Relaxed structures: GaAlNSb

In GaAlNSb, every Al atom was replaced by B or In. Each began in the structure of GaAlNSb, and the atoms and the lattice relaxed within its symmetry.

GaAlNSb (R3m), unstable to distortion according to a learned potential, relaxed in rev-vdW-DF2 (VASP):
{"group": "R3m", "cell": {"a": 3.161, "c": 25.75}, "sites": [["Al", "3a", 0, 0, 0.0502], ["Ga", "3a", 0, 0, 0.485], ["N", "3a", 0, 0, 0.1241], ["Sb", "3a", 0, 0, 0.5907]]}

GaInNSb (R3m), unstable to distortion according to a learned potential, relaxed in rev-vdW-DF2 (VASP):
{"group": "R3m", "cell": {"a": 3.21, "c": 27.132}, "sites": [["Ga", "3a", 0, 0, 0.514], ["In", "3a", 0, 0, 0.9539], ["N", "3a", 0, 0, 0.8698], ["Sb", "3a", 0, 0, 0.4122]]}
